Relaxed structures: Ba2HgS3

The amount of P in Ba2HgS3 was varied, by putting it in place of one S atom (site 3 of 3) in cells of 48 and 24 atoms. In each cell the atoms and the lattice relaxed.

Ba2HgS3 (Pnma), relaxed in r2SCAN:
{"group": "Pnma", "cell": {"a": 8.98, "b": 4.374, "c": 17.403}, "sites": [["Ba", "4c", 0.0779, 0.25, 0.7847], ["Ba", "4c", 0.2407, 0.25, 0.04], ["Hg", "4c", 0.1239, 0.25, 0.3671], ["S", "4c", 0.0153, 0.25, 0.5964], ["S", "4c", 0.1175, 0.75, 0.9283], ["S", "4c", 0.1862, 0.25, 0.2227]]}

Ba2HgS3 (Pnma), relaxed in PBEsol:
{"group": "Pnma", "cell": {"a": 8.836, "b": 4.31, "c": 17.099}, "sites": [["Ba", "4c", 0.0762, 0.25, 0.7848], ["Ba", "4c", 0.2413, 0.25, 0.0395], ["Hg", "4c", 0.1242, 0.25, 0.367], ["S", "4c", 0.0161, 0.25, 0.5956], ["S", "4c", 0.1146, 0.75, 0.9282], ["S", "4c", 0.1885, 0.25, 0.2217]]}

P substituting for S (site 3 of 3) in Ba2HgS3 (Pnma), 4.17% P, spin-polarized, relaxed in r2SCAN:
48
Lattice="0 -8.7802 0 8.9832 0 -0.0197 -0.038 4.3901 17.3922" pbc="T T T"
Ba 2.288 -7.683 0.663
Ba 2.141 -3.293 0.712
P 8.1 -7.683 1.258
S 7.905 -3.293 1.253
S 4.348 -5.49 1.694
S 4.348 -1.095 1.694
Hg 5.831 -7.683 2.209
Hg 5.561 -3.293 2.285
S 1.542 -7.683 3.831
Ba 8.232 -5.424 3.789
Ba 8.232 -1.162 3.789
S 1.644 -3.293 3.893
S 6.095 -3.293 4.83
S 6.111 1.098 4.806
Ba 3.755 -5.501 4.917
Ba 3.755 -1.085 4.917
Hg 1.097 -3.293 6.411
Hg 1.064 1.098 6.369
S 8.819 -5.485 7.018
S 8.819 -1.1 7.018
S 3.386 1.098 7.418
S 3.41 -3.293 7.458
Ba 6.617 -3.293 7.994
Ba 6.619 1.098 7.976
Ba 2.3 -5.489 9.385
Ba 2.3 -1.096 9.385
S 5.519 -5.495 9.925
S 5.519 -1.09 9.925
S 0.101 -3.293 10.376
S 0.109 1.098 10.371
Hg 7.844 -5.492 10.988
Hg 7.844 -1.093 10.988
Ba 5.171 -3.293 12.423
Ba 5.167 1.098 12.426
S 2.798 -5.484 12.556
S 2.798 -1.101 12.556
S 7.285 -1.092 13.502
S 7.285 3.287 13.502
Ba 0.669 -3.293 13.644
Ba 0.68 1.098 13.638
Hg 3.353 -1.101 15.068
Hg 3.353 3.296 15.068
S 4.635 -3.293 15.685
S 4.604 1.098 15.698
S 1.039 -1.103 16.132
S 1.039 3.298 16.132
Ba 6.777 -1.057 16.684
Ba 6.777 3.252 16.684

P substituting for S (site 3 of 3) in Ba2HgS3 (Pnma), 4.17% P, spin-polarized, relaxed in PBEsol:
48
Lattice="0 -8.6471 0 8.837 0 -0.025 -0.0484 4.3235 17.0821" pbc="T T T"
Ba 2.253 -7.566 0.635
Ba 2.115 -3.243 0.69
S 7.806 -3.243 1.23
P 8.017 -7.566 1.252
S 4.278 -5.414 1.648
S 4.278 -1.072 1.648
Hg 5.739 -7.566 2.164
Hg 5.478 -3.243 2.243
S 1.507 -7.566 3.732
Ba 8.101 -5.339 3.712
Ba 8.101 -1.146 3.712
S 1.636 -3.243 3.803
S 6.022 1.081 4.736
Ba 3.701 -5.417 4.827
S 5.998 -3.243 4.76
Ba 3.701 -1.069 4.827
Hg 1.036 1.081 6.249
Hg 1.073 -3.243 6.291
S 8.661 -5.402 6.9
S 8.661 -1.084 6.9
S 3.373 -3.243 7.321
S 3.346 1.081 7.271
Ba 6.509 1.081 7.839
Ba 6.505 -3.243 7.858
Ba 2.251 -5.405 9.208
Ba 2.251 -1.08 9.208
S 5.395 -5.414 9.745
S 5.395 -1.072 9.745
S 0.099 -3.243 10.172
S 0.105 1.081 10.168
Hg 7.707 -5.409 10.791
Hg 7.707 -1.077 10.791
Ba 5.063 -3.243 12.196
Ba 5.06 1.081 12.202
S 2.722 -5.403 12.314
S 2.722 -1.083 12.314
S 7.137 -1.077 13.274
S 7.137 3.239 13.274
Ba 0.638 -3.243 13.403
Ba 0.645 1.081 13.398
Hg 3.295 -1.081 14.797
Hg 3.295 3.243 14.797
S 4.56 -3.243 15.41
S 4.534 1.081 15.436
S 0.991 -1.086 15.841
S 0.991 3.248 15.841
Ba 6.666 -1.053 16.4
Ba 6.666 3.215 16.4

P substituting for S (site 3 of 3) in Ba2HgS3 (Pnma), 8.33% P, spin-polarized, relaxed in r2SCAN:
24
Lattice="0 -4.3836 0 -9.0041 0 0.0271 0.0522 0 -17.4436" pbc="T T T"
Ba -6.677 -3.288 -16.732
P -0.877 -3.288 -16.194
S -4.589 -1.096 -15.689
Hg -3.136 -3.288 -15.22
S -7.407 -3.288 -13.533
Ba -0.741 -1.096 -13.528
S -2.877 -3.288 -12.581
Ba -5.212 -1.096 -12.506
Hg -7.878 -3.288 -10.995
S -0.125 -1.096 -10.348
S -5.566 -3.288 -9.958
Ba -2.344 -3.288 -9.411
Ba -6.661 -1.096 -8
S -3.435 -1.096 -7.464
S -8.861 -3.288 -7.01
Hg -1.104 -1.096 -6.409
Ba -3.782 -3.288 -4.966
S -6.157 -1.096 -4.834
S -1.658 -1.096 -3.891
Ba -8.287 -3.288 -3.738
Hg -5.617 -1.096 -2.32
S -4.327 -3.288 -1.701
S -7.911 -1.096 -1.244
Ba -2.194 -1.096 -0.728

P substituting for S (site 3 of 3) in Ba2HgS3 (Pnma), 8.33% P, spin-polarized, relaxed in PBEsol:
24
Lattice="0 -4.3075 0 -8.8694 0 0.0125 0.0241 0 -17.1408" pbc="T T T"
Ba -6.597 -3.231 -16.452
P -0.864 -3.231 -15.963
S -4.537 -1.077 -15.433
Hg -3.103 -3.231 -14.961
S -7.274 -3.231 -13.325
Ba -0.72 -1.077 -13.298
S -2.822 -3.231 -12.353
Ba -5.128 -1.077 -12.289
Hg -7.766 -3.231 -10.82
S -0.136 -1.077 -10.148
S -5.464 -3.231 -9.796
Ba -2.314 -3.231 -9.244
Ba -6.578 -1.077 -7.876
S -3.423 -1.077 -7.335
S -8.733 -3.231 -6.917
Hg -1.105 -1.077 -6.296
Ba -3.759 -3.231 -4.886
S -6.108 -1.077 -4.773
S -1.67 -1.077 -3.809
Ba -8.197 -3.231 -3.673
Hg -5.555 -1.077 -2.289
S -4.278 -3.231 -1.672
S -7.833 -1.077 -1.215
Ba -2.181 -1.077 -0.717
